Magnetic moments of Sr3Ni2MoO9 (P63/mmc)

The starting structure is that of Ba3Cr2MoO9 (P63/mmc), with Cr replaced by Ni, and Ba replaced by Sr.

Method
VASP relaxed the atoms and the lattice in PBE+U, with PBE PAW potentials (O, Ni_pv, Sr_sv, Mo_pv), a 520 eV cutoff, Gaussian smearing of 0.05 eV, U = 6.2 eV on Ni d, U = 4.38 eV on Mo d and 5×5×2 k-points along the computed cell's own vectors. r2SCAN was run once at that geometry, with no U, from the same starting spins. The spins are collinear and spin–orbit coupling is left out, so no moment has an orbital part. An atom's moment is the part within a sphere round it, so the atoms' moments needn't add up to the cell's. In a test, such moments on V to Ni lay typically 0.2 to 0.4 μB from measured ordered moments. In a test, a search of spin orders like the one below ended with antiparallel spins for three in four known antiferromagnets, and with parallel ones for seven in eight ferromagnets.

Computing times, on virtual CPUs of a shared server
Method | k-points | Work | Runs | Total CPU time
PBE+U (VASP) | 5×5×2 | 1 cell of 30 atoms, relaxed | 15 | 19 h
r2SCAN (VASP) | 5×5×2 | 1 cell of 30 atoms, fixed geometry | 1 | 73 min
A total includes any relaxation, mostly from another method's geometry, and further runs for band edges, spin states, other properties or references, whose cells and meshes can differ.

A machine-learned potential finds that the relaxed structure, once disturbed, distorts and gains about 12 meV per atom or more. In a metal, r2SCAN tends to overstate moments. The PBE+U formation energy is against the pure elements, each relaxed by the same method but with no U on Ni or Mo. It includes the fitted corrections of Wang et al. (2021) that the Materials Project uses: −0.687 eV for each O, −2.541 eV for each Ni and −3.202 eV for each Mo. In a test on known compounds, such values lay typically 0.05 eV per atom from measured enthalpies, and over 0.18 in one case of ten. It doesn't show whether the crystal is stable against other compounds.

Structure
The crystal is hexagonal, P63/mmc (No. 194), with a = 5.545 Å, c = 14.008 Å. These and the sites are of the conventional cell, and the computed one has 30 atoms.

Element | Site | Position | Spin moment in PBE+U (μB) | Spin moment in r2SCAN (μB)
O | 6h | 0.5054, 0.0109, 1/4 | −0.28 | −0.09
O | 12k | 0.3244, 0.1622, 0.0792 | −0.02 | 0.01
Ni | 4f | 2/3, 1/3, 0.1596 | 1.51 | 1.08
Sr | 2b | 0, 0, 1/4 | 0.01 | 0.00
Sr | 4f | 1/3, 2/3, 0.0993 | 0.00 | 0.00
Mo | 2a | 0, 0, 0 | 0.09 | 0.08

Results
Property | Method and value
Net spin moment of the 30-atom cell | PBE+U gives 4.00 μB, r2SCAN gives 4.00 μB
Formation energy | PBE+U gives −2.247 eV/atom
Volume | PBE+U gives 12.43 Å³ per atom

In PBE+U the state given has parallel spins, and no gap or one of under 0.1 eV. Its spins started with sizes of 1 μB on Ni and 1 μB on Mo. The crystal was first relaxed from a start with parallel spins, and two other patterns of signs were then tried at that geometry. The first state is the one given. The nearest other had antiparallel spins that cancel, and lay 58 meV per atom of Ni above it. An order that wasn't tried may lie lower. The relaxation kept the symmetry of the atoms and their starting spins. Any distortions of under 0.02 Å were then averaged out.